Crystal record: Ta2AuAl (P4mm)

The starting structure is a calculated one from the Alexandria database (agm003168311).

r2SCAN: meta-GGA DFT (our DFT code), gave the structure
HSE06: hybrid DFT (our DFT code), at the r2SCAN geometry
PBEsol: plane-wave DFT (our DFT code), relaxed for itself
MACE-MPA-0: machine-learned potential, relaxed for itself

Computing times, on virtual CPUs of a shared AMD EPYC server
Method | k-points | One run
r2SCAN (our DFT code) | 13×13×5 | 33 s on 1 CPU
r2SCAN (VASP) | 13×13×5 | not given
PBEsol (our DFT code) | 13×13×5 | 23 s on 1 CPU
r2SCAN+SOC (our DFT code) | 13×13×5 | 61 s on 1 CPU
TASK (VASP) | 13×13×5 | not given
HSE06 (our DFT code) | 12×12×5 | 62 s on 4 CPUs
HSEsol (our DFT code) | 12×12×5 | 50 s on 4 CPUs
MACE-MPA-0 | n/a | under 1 s on 1 CPU
One run is the wall time to compute the 4-atom cell from scratch, at fixed geometry with those k-points, plus any analysis of its bands, orbitals and charges, which differs between methods.

The Fermi velocity is from interpolated bands, which at times puts it 10 to 20% too low. HSE06 tends to make a metal's bands too wide and its moments too large, so a GGA is often nearer to measurement. The density of states is a broadened average over interpolated bands, and can be 20% or more from the value at the Fermi level itself.

data_Ta2AuAl
_symmetry_space_group_name_H-M 'P4mm'
_symmetry_Int_Tables_number 99
_cell_length_a 2.857
_cell_length_b 2.857
_cell_length_c 8.34
_cell_angle_alpha 90
_cell_angle_beta 90
_cell_angle_gamma 90
loop_
_atom_site_label
_atom_site_fract_x
_atom_site_fract_y
_atom_site_fract_z
Al1 0.5 0.5 0.7567
Ta1 0 0 0.9994
Ta2 0.5 0.5 0.2734
Au1 0 0 0.5298

Formation energy (eV/atom): r2SCAN gives −0.182, PBEsol gives −0.174, MACE-MPA-0 gives −0.169
Volume per atom (Å³): r2SCAN gives 17.02, PBEsol gives 16.76, MACE-MPA-0 gives 17.00
Density of states at E_F (states/eV per atom): r2SCAN gives 0.49, HSE06 gives 0.38, PBEsol gives 0.56
Highest phonon at Γ (cm⁻¹): PBEsol gives 289, MACE-MPA-0 gives 290
Mean Fermi velocity (10⁵ m/s): r2SCAN gives 4.1, HSE06 gives 5.3, PBEsol gives 3.7

It has no band gap in r2SCAN, and the states at the Fermi level are mainly Ta d. It has none in HSE06 or HSEsol either. The force field EAM disagrees on the highest TO phonon at Γ, giving 192 cm⁻¹.

At 0 K, PBEsol finds almost no stiffness against one strain.